Relaxed structures: Ga3B2As4Sb

Biaxial strain was applied to Ga3B2As4Sb in the (0001) plane. Positive strain is tensile. Indices refer to the conventional cell of the ordered crystal (R3m). The atoms and the rest of the lattice relaxed, so that the only stress is the imposed one.

Ga3B2As4Sb (R3m), -1% biaxial strain in the (0001) plane, relaxed in PBE (VASP):
{"group": "R3m", "cell": {"a": 3.832, "c": 48.3}, "sites": [["As", "3a", 0, 0, 0.0381], ["As", "3a", 0, 0, 0.2592], ["As", "3a", 0, 0, 0.6485], ["As", "3a", 0, 0, 0.855], ["B", "3a", 0, 0, 0.6053], ["B", "3a", 0, 0, 0.9948], ["Ga", "3a", 0, 0, 0.2079], ["Ga", "3a", 0, 0, 0.3908], ["Ga", "3a", 0, 0, 0.8045], ["Sb", "3a", 0, 0, 0.4457]]}

Ga3B2As4Sb (R3m), +1% biaxial strain in the (0001) plane, relaxed in PBE (VASP):
{"group": "R3m", "cell": {"a": 3.91, "c": 47.948}, "sites": [["As", "3a", 0, 0, 0.0385], ["As", "3a", 0, 0, 0.2591], ["As", "3a", 0, 0, 0.6486], ["As", "3a", 0, 0, 0.8552], ["B", "3a", 0, 0, 0.6052], ["B", "3a", 0, 0, 0.995], ["Ga", "3a", 0, 0, 0.2074], ["Ga", "3a", 0, 0, 0.3906], ["Ga", "3a", 0, 0, 0.8042], ["Sb", "3a", 0, 0, 0.4461]]}

Ga3B2As4Sb (R3m), +2% biaxial strain in the (0001) plane, relaxed in PBE (VASP):
{"group": "R3m", "cell": {"a": 3.948, "c": 47.778}, "sites": [["As", "3a", 0, 0, 0.1447], ["As", "3a", 0, 0, 0.3514], ["As", "3a", 0, 0, 0.7409], ["As", "3a", 0, 0, 0.9612], ["B", "3a", 0, 0, 0.0049], ["B", "3a", 0, 0, 0.3948], ["Ga", "3a", 0, 0, 0.196], ["Ga", "3a", 0, 0, 0.6094], ["Ga", "3a", 0, 0, 0.7928], ["Sb", "3a", 0, 0, 0.5537]]}

Ga3B2As4Sb (R3m), +2% biaxial strain in the (0001) plane, other dimensions held, relaxed in PBE (VASP):
{"group": "R3m", "cell": {"a": 3.948, "c": 48.121}, "sites": [["As", "3a", 0, 0, 0.1448], ["As", "3a", 0, 0, 0.3514], ["As", "3a", 0, 0, 0.7409], ["As", "3a", 0, 0, 0.9614], ["B", "3a", 0, 0, 0.0049], ["B", "3a", 0, 0, 0.3947], ["Ga", "3a", 0, 0, 0.196], ["Ga", "3a", 0, 0, 0.6094], ["Ga", "3a", 0, 0, 0.7927], ["Sb", "3a", 0, 0, 0.5537]]}
